Monoclinic In2Ga5P2Sb5 from first principles

In2Ga5P2Sb5 was derived from In2Ga5As2Sb5 (Cm; itself made from GaSb by substitution) by replacing As by P.

Method
Structure relaxed by PBEsol in the program VASP. Relaxed separately: the machine-learned potential PET-OMAD-S.

Computing times, on virtual CPUs of a shared server
Method | k-points | One run
PBEsol (VASP) | 6×6×3 | not given
r2SCAN (GPAW) | 6×6×3 | 54 min on 8 CPUs
PET-OMAD-S | n/a | under 1 s on 1 CPU
One run is the wall time to compute the 14-atom cell from scratch, at fixed geometry with those k-points, plus any analysis of its bands, orbitals and charges, which differs between methods.

The formation energy's elemental references include orthorhombic P.

Structure
The crystal is monoclinic (Cm). Its primitive cell in fractional coordinates:
a, b, c = 4.265, 9.479, 10.473 Å; α, β, γ = 110.96°, 90°, 103°
Ga 0.0153 0.0305 0.0051
Ga 0.714 0.4279 0.1193
Ga 0.2992 0.5985 0.8868
Ga 0.8527 0.7055 0.5706
Ga 0.4077 0.8153 0.2635
P 0.5775 0.155 0.9821
P 0.2782 0.5563 0.0974
In 0.5721 0.1442 0.7349
In 0.1356 0.2711 0.4238
Sb 0.1573 0.3146 0.7004
Sb 0.7157 0.4313 0.3732
Sb 0.8678 0.7355 0.8323
Sb 0.4233 0.8466 0.5276
Sb 0.9838 0.9676 0.2331

Stability
At 0 K, PET-OMAD-S finds no imaginary vibration in a supercell of 56 atoms.

Properties
Property | PBEsol | PET-OMAD-S
Formation energy (eV/atom) | −0.119 | −0.128
Volume per atom (Å³) | 27.41 | 27.29
Bulk modulus (GPa) | n/a | 51

It has no band gap in PBEsol.